Relaxed structures: MnPSe3

Shear strain was applied to MnPSe3 between [11-20] and [1-100]. The strain is the decrease of the right angle between them, in hundredths of a radian. Indices refer to the conventional cell of the ordered crystal (R-3). Only the atoms relaxed in the strained cells.

MnPSe3 (R-3), spin-polarized, relaxed in rev-vdW-DF2 (VASP):
{"group": "R-3", "cell": {"a": 6.342, "c": 19.722}, "sites": [["Mn", "6c", 0, 0, 0.1673], ["P", "6c", 0, 0, 0.4433], ["Se", "18f", 0.0023, 0.6615, 0.5854]]}

MnPSe3 (R-3), +1.5% shear strain between [11-20] and [1-100], spin-polarized, relaxed in rev-vdW-DF2 (VASP):
{"group": "P-1", "cell": {"a": 6.301, "b": 6.342, "c": 7.514, "alpha": 65.27, "beta": 65.32, "gamma": 60.65}, "sites": [["Mn", "2i", 0.1671, 0.1657, 0.4981], ["P", "2i", 0.4429, 0.4436, 0.67], ["Se", "2i", 0.0745, 0.4118, 0.7562], ["Se", "2i", 0.2465, 0.9219, 0.2434], ["Se", "2i", 0.4132, 0.755, 0.7561]]}

MnPSe3 (R-3), +3% shear strain between [11-20] and [1-100], spin-polarized, relaxed in rev-vdW-DF2 (VASP):
{"group": "P-1", "cell": {"a": 6.26, "b": 6.343, "c": 7.502, "alpha": 65.45, "beta": 65.57, "gamma": 61.29}, "sites": [["Mn", "2i", 0.1668, 0.1636, 0.4981], ["P", "2i", 0.4423, 0.444, 0.67], ["Se", "2i", 0.0729, 0.4113, 0.756], ["Se", "2i", 0.2485, 0.9199, 0.2429], ["Se", "2i", 0.4143, 0.7547, 0.756]]}

MnPSe3 (R-3), +4.5% shear strain between [11-20] and [1-100], spin-polarized, relaxed in rev-vdW-DF2 (VASP):
{"group": "P-1", "cell": {"a": 6.219, "b": 6.344, "c": 7.491, "alpha": 65.64, "beta": 65.83, "gamma": 61.95}, "sites": [["Mn", "2i", 0.1661, 0.1611, 0.4983], ["P", "2i", 0.4417, 0.4445, 0.67], ["Se", "2i", 0.0714, 0.4108, 0.7555], ["Se", "2i", 0.2506, 0.9179, 0.2423], ["Se", "2i", 0.4157, 0.7545, 0.7555]]}
